Computed properties of Ca2Zn4S5Te (P3)

This crystal was derived from Mg2Zn4S5Te (P3; itself made from ZnS by substitution) by replacing Mg by Ca.

How was it computed?
VASP relaxed the cell in r2SCAN, with PBE PAW potentials (S, Ca_sv, Zn, Te), a 450 eV cutoff, Gaussian smearing of 0.02 eV. That geometry also served for G0W0@r2SCAN (VASP).

Computing times, on virtual CPUs of a shared Intel Xeon server
Method | k-points | One run
r2SCAN (VASP) | 5×5×4 | not given
r2SCAN (GPAW) | 5×5×4 | 20 min on 8 CPUs
GLLB-SC (GPAW) | 5×5×4 | 6.7 min on 2 CPUs
HSE06 (VASP) | 3×3×3 | not given
G0W0@r2SCAN (VASP) | 2×2×2 | not given
evGW0@r2SCAN (VASP) | 2×2×2 | not given
One run is the wall time to compute the 12-atom cell from scratch, at fixed geometry with those k-points, plus any analysis of its bands, orbitals and charges, which differs between methods.

The G0W0@r2SCAN gap is rough, as its basis and k-mesh aren't fully converged. Spin-orbit coupling is left out of the properties listed below, though the crystal holds Te. The formation energy's elemental references include the S8 molecule.

Where are the atoms?
The crystal is trigonal (P3). Its primitive cell in POSCAR format:
Ca2Zn4S5Te
1.0
7.2148 0 0
-3.6074 6.2482 0
0 0 6.4955
Ca S Zn Te
2 5 4 1
Direct
0 0 0.0138
0.3333 0.6667 0.8975
0 0 0.431
0.3648 0.0499 0.8677
0.6667 0.3333 0.3716
0.9501 0.3149 0.8677
0.6851 0.6352 0.8677
0.3455 0.0418 0.5114
0.6667 0.3333 0.0067
0.9582 0.3037 0.5114
0.6963 0.6545 0.5114
0.3333 0.6667 0.3923

What does the calculation predict?
Band gap (eV): r2SCAN gives 2.37, G0W0@r2SCAN gives 3.35
Formation energy (eV/atom): r2SCAN gives −1.256
Volume per atom (Å³): r2SCAN gives 24.40
Harmonic-mean electron mass (m_e): r2SCAN gives 0.200

In r2SCAN the gap is direct; the valence edge is mainly S p and Te p; the conduction edge is mainly Zn s and S s. The self-consistent evGW0@r2SCAN in the program VASP gives a band gap of 3.55 eV.

What is known of its stability?
At 0 K, the machine-learned potential PET-OMAD-S finds no imaginary vibration in a supercell of 24 atoms.